Relaxed structures: SnCd5Se3TeS2

Shear strain was applied to SnCd5Se3TeS2 between [010] and [100]. The strain is the decrease of the right angle between them, in hundredths of a radian. Indices refer to the conventional cell of the ordered crystal (Cm). Only the atoms relaxed in the strained cells.

SnCd5Se3TeS2 (Cm), unstable to distortion according to a learned potential, relaxed in r2SCAN (VASP):
{"group": "Cm", "cell": {"a": 13.433, "b": 4.076, "c": 11.436, "beta": 115.17}, "sites": [["Cd", "2a", 0.0142, 0, 0.7629], ["Cd", "2a", 0.1548, 0.5, 0.5765], ["Cd", "2a", 0.1583, 0.5, 0.0816], ["Cd", "2a", 0.3242, 0, 0.4051], ["Cd", "2a", 0.3417, 0, 0.9266], ["S", "2a", 0.0013, 0, 0.9987], ["S", "2a", 0.1711, 0.5, 0.3262], ["Se", "2a", 0.1719, 0.5, 0.8439], ["Se", "2a", 0.3277, 0, 0.1631], ["Se", "2a", 0.4985, 0.5, 0.5023], ["Sn", "2a", 0.0049, 0, 0.2479], ["Te", "2a", 0.3313, 0, 0.6651]]}

SnCd5Se3TeS2 (Cm), +1.5% shear strain between [010] and [100], relaxed in r2SCAN (VASP):
12
Lattice="-2.0884 -6.7323 -0.0004 1.9879 -6.7017 -0.0004 0.0364 4.8616 10.3498" pbc="T T T"
S -0.1 -13.409 0.012
Cd -0.073 -8.488 0.759
Se -0.033 -3.648 1.615
Cd -0.09 -12.09 2.453
Te -0.055 -7.354 3.465
Cd -0.017 -2.579 4.383
Se -2.06 -4.332 5.151
Cd -0.056 -6.189 6.158
S -0.01 -1.142 6.973
Sn -0.078 -9.713 7.783
Se -0.019 -4.962 8.66
Cd -0.001 -0.127 9.506

SnCd5Se3TeS2 (Cm), +1.5% shear strain between [010] and [100], relaxed in PBEsol (GPAW):
12
Lattice="-2.062 -6.6307 -0.0014 1.9628 -6.6005 -0.0014 0.0359 4.7897 10.2093" pbc="T T T"
S -0.099 -13.199 0.006
Cd -0.072 -8.352 0.747
Se -0.033 -3.577 1.603
Cd -0.09 -11.907 2.417
Te -0.057 -7.234 3.414
Cd -0.017 -2.534 4.324
Se 0.027 2.355 5.091
Cd -0.05 -6.087 6.065
S -0.012 -1.144 6.87
Sn -0.073 -9.569 7.67
Se -0.022 -4.893 8.544
Cd 0 -0.134 9.381

SnCd5Se3TeS2 (Cm), +3% shear strain between [010] and [100], relaxed in r2SCAN (VASP):
12
Lattice="-2.1386 -6.7477 -0.0004 1.9376 -6.6863 -0.0004 0.0727 4.8616 10.3498" pbc="T T T"
S -0.198 -13.405 0.01
Cd -0.154 -8.495 0.763
Se -0.064 -3.648 1.611
Cd -0.18 -12.09 2.454
Te -0.109 -7.353 3.462
Cd -0.032 -2.578 4.386
Se -2.077 -4.341 5.148
Cd -0.117 -6.198 6.162
S -0.011 -1.132 6.971
Sn 1.975 -2.972 7.785
Se -0.03 -4.95 8.657
Cd -0.009 -0.138 9.509

SnCd5Se3TeS2 (Cm), +3% shear strain between [010] and [100], relaxed in PBEsol (GPAW):
12
Lattice="-2.1116 -6.6458 -0.0014 1.9132 -6.5854 -0.0014 0.0718 4.7897 10.2093" pbc="T T T"
S -0.197 -13.197 0.005
Cd -0.146 -8.355 0.749
Se -0.065 -3.576 1.602
Cd -0.18 -11.907 2.417
Te -0.113 -7.234 3.413
Cd -0.033 -2.533 4.325
Se -2.057 -4.289 5.089
Cd -0.101 -6.091 6.067
S -0.023 -1.142 6.869
Sn -0.146 -9.57 7.67
Se -0.043 -4.889 8.542
Cd -0.002 -0.137 9.382

SnCd5Se3TeS2 (Cm), +4.5% shear strain between [010] and [100], relaxed in r2SCAN (VASP):
12
Lattice="-2.1888 -6.763 -0.0004 1.8874 -6.671 -0.0004 0.1091 4.8616 10.3498" pbc="T T T"
S -2.173 -6.717 0.005
Cd -0.271 -8.527 0.777
Se -0.095 -3.646 1.604
Cd -0.277 -12.096 2.457
Te -0.15 -7.346 3.451
Cd -0.042 -2.571 4.397
Se -2.083 -4.343 5.142
Cd -0.18 -6.213 6.17
S 0.004 -1.106 6.961
Sn 1.934 -2.97 7.785
Se -0.022 -4.919 8.649
Cd -0.044 -0.174 9.52

SnCd5Se3TeS2 (Cm), +4.5% shear strain between [010] and [100], relaxed in PBEsol (GPAW):
12
Lattice="-2.1613 -6.6609 -0.0014 1.8636 -6.5703 -0.0014 0.1077 4.7897 10.2093" pbc="T T T"
S -0.29 -13.19 0.003
Cd -0.233 -8.368 0.754
Se -0.097 -3.575 1.599
Cd -0.271 -11.908 2.418
Te -0.164 -7.231 3.409
Cd -0.048 -2.532 4.329
Se -2.073 -4.297 5.087
Cd -0.16 -6.102 6.072
S -0.025 -1.132 6.865
Sn -0.224 -9.576 7.67
Se -0.053 -4.875 8.538
Cd -0.015 -0.151 9.387
